Hg3Zn2SeTe4 (Cm)

The starting structure is that of HgTe (F-43m), with 2/5 of the Hg replaced by Zn and 1/5 of the Te replaced by Se in one ordered arrangement.

Method
VASP relaxed the cell in PBE, with PBE PAW potentials (Zn, Se, Te, Hg), a 450 eV cutoff, Gaussian smearing of 0.02 eV. A copy was also relaxed with the machine-learned potential PET-OMat-S+D3(BJ).

Computing times, on virtual CPUs of a shared server
Method | k-points | One run
PBE (VASP) | 6×4×6 | 4.6 min on 2 CPUs
r2SCAN (VASP) | 6×4×6 | 7.8 min on 8 CPUs
PET-OMat-S+D3(BJ) | n/a | under 1 s on 1 CPU
One run is the wall time to compute the 10-atom cell from scratch, at fixed geometry with those k-points, plus any analysis of its bands, orbitals and charges, which differs between methods.

Structure
The crystal is monoclinic (Cm). Its primitive cell in POSCAR format:
Hg3Zn2SeTe4
1.0
0 4.4932 0
-1.7374 0 6.1575
11.7273 -2.2466 0
Zn Se Te Hg
2 1 4 3
Direct
0.2022 0.2261 0.4044
0.3977 0.3914 0.7954
0.7005 0.4249 0.401
0.4967 0.2624 0.9935
0.1083 0.8767 0.2166
0.2974 0.0678 0.5948
0.8973 0.6227 0.7946
0.9984 0.9898 0.9969
0.6064 0.6002 0.2128
0.795 0.788 0.59

Properties
Property | Method and value
Formation energy (eV/atom) | PBE gives −0.289, PET-OMat-S+D3(BJ) gives −0.220
Volume per atom (Å³) | PBE gives 32.45, PET-OMat-S+D3(BJ) gives 30.98
Bulk modulus (GPa) | PBE gives 39, PET-OMat-S+D3(BJ) gives 44
Shear modulus (GPa) | PBE gives 16, PET-OMat-S+D3(BJ) gives 16
Debye temperature from elasticity (K) | PBE gives 161, PET-OMat-S+D3(BJ) gives 160
Highest TO phonon at Γ (cm⁻¹) | PBE gives 170, PET-OMat-S+D3(BJ) gives 186

It has no band gap in PBE. The force field Stillinger-Weber disagrees on the highest TO phonon at Γ, giving 292 cm⁻¹.

Stability
At 0 K, PBE finds no imaginary vibration at the zone centre.